Relaxed structures: ScGaAlN3

Films of ScGaAlN3 with (110) faces were cut to different thicknesses. Each has the bulk's composition, and bare surfaces. The in-plane lattice was held at the bulk's, and all atoms relaxed.

The (110) surface of ScGaAlN3 (I4mm), 4.3 Å film, relaxed in PBEsol (VASP):
12
Lattice="6.6653 -0.0019 0 -1.3928 4.0796 0 0 0 15.1523" pbc="T T F"
Sc -0.686 2.043 6.442
N 3.916 1.337 6.513
N 1.401 2.756 6.459
N 5.21 4.056 6.543
Ga 2.007 0.685 6.602
Al 3.272 3.395 6.657
Al 3.968 1.355 8.495
N 5.907 2.017 8.609
Ga 1.31 2.725 8.55
N 3.22 3.377 8.64
Sc 0.011 0.004 8.71
N 2.098 0.716 8.694

The (110) surface of ScGaAlN3 (I4mm), 6.5 Å film, relaxed in PBEsol (VASP):
18
Lattice="6.6653 -0.0019 0 -1.3928 4.0796 0 0 0 17.3046" pbc="T T F"
Sc 5.965 2.037 6.431
N 1.403 2.757 6.503
N 5.187 4.049 6.462
Ga 2.028 0.693 6.582
N 3.918 1.338 6.607
Al 3.267 3.393 6.694
Sc 0.039 0.013 8.652
N 2.067 0.706 8.652
Al 3.967 1.355 8.652
N 5.932 2.025 8.652
Ga 1.295 2.72 8.652
N 3.248 3.387 8.652
Al 3.267 3.393 10.611
Ga 2.028 0.693 10.723
N 3.918 1.338 10.698
N 1.403 2.757 10.802
N 5.187 4.049 10.842
Sc 5.965 2.037 10.874

The (110) surface of ScGaAlN3 (I4mm), 8.6 Å film, relaxed in PBEsol (VASP):
24
Lattice="6.6653 -0.0019 0 -1.3928 4.0796 0 0 0 19.4569" pbc="T T F"
Sc 5.954 2.033 6.422
N 1.409 2.758 6.517
N 5.181 4.046 6.468
Ga 2.035 0.695 6.606
N 3.913 1.336 6.632
Al 3.266 3.393 6.724
Sc 0.032 0.011 8.641
N 5.925 2.023 8.6
Ga 1.306 2.724 8.641
N 2.07 0.707 8.691
Al 3.964 1.353 8.687
N 3.245 3.385 8.715
N 3.941 1.346 10.742
Ga 2.003 0.684 10.816
Sc -0.664 2.051 10.816
N 1.374 2.747 10.766
Al 3.268 3.393 10.77
N 5.229 4.063 10.857
Al 3.963 1.353 12.733
N 3.216 3.376 12.825
N 2.105 0.719 12.939
Ga 1.338 2.735 12.851
N 5.877 2.007 12.989
Sc 5.258 4.073 13.035
